Relaxed structures: CoAuSi2

The amount of Cu in CoAuSi2 was varied, by putting it in place of one Au atom in cells of 32 and 16 atoms. In each cell the atoms and the lattice relaxed.

Cu substituting for Au in CoAuSi2 (Pmn21), 12.5% Cu, relaxed in PBEsol:
32
Lattice="0 5.4213 -5.8333 0 -5.4154 -5.8278 -6.8919 5.4184 -0.0028" pbc="T T T"
Si -3.42 2.356 -11.255
Co -5.169 4.028 -10.488
Au -1.666 1.275 -9.834
Si -6.867 4.911 -9.269
Si -3.471 4.911 -9.269
Si -5.169 3.063 -8.285
Si -1.723 3.07 -8.308
Co -6.848 6.796 -7.653
Co -3.486 1.394 -7.603
Au -0.038 -1.265 -6.853
Au -3.491 -1.238 -6.909
Au -3.408 4.153 -6.856
Au -6.846 9.599 -6.915
Si -1.735 0.557 -6.399
Si -5.169 5.937 -6.38
Si -1.711 5.975 -6.402
Si -5.169 0.538 -6.219
Si -0.026 2.353 -5.424
Si -6.708 2.356 -5.3
Si -3.63 2.356 -5.3
Co -1.761 -1.369 -4.661
Co -1.685 4.049 -4.664
Co -5.169 4.095 -4.708
Au -1.78 1.272 -4.003
Au -5.169 6.698 -4.005
Cu -5.169 1.085 -3.892
Si -0.013 -0.489 -3.451
Si -3.433 4.929 -3.454
Si -5.169 2.982 -2.628
Si -1.722 3.067 -2.478
Co -3.49 1.374 -1.82
Co -6.851 6.809 -1.775

Cu substituting for Au in CoAuSi2 (Pmn21), 25% Cu, relaxed in PBEsol:
16
Lattice="-3.4574 5.3425 -0.0002 -3.4574 -5.3425 0.0002 3.4574 -0.0002 5.7936" pbc="T T T"
Si -3.287 -3.026 0.52
Si -3.628 2.316 0.52
Co -1.729 -1.318 1.124
Co -5.186 -1.353 1.184
Au -1.729 1.292 1.751
Cu -1.729 -4.244 1.922
Si -3.452 -0.465 2.36
Si -0.006 -0.465 2.36
Si -1.729 -2.425 3.243
Si -1.729 3.042 3.336
Co -3.41 1.363 3.983
Co -0.047 1.363 3.983
Au -0.047 -1.254 4.745
Au 0.047 4.088 4.744
Si 1.729 0.559 5.172
Si -1.729 0.525 5.404
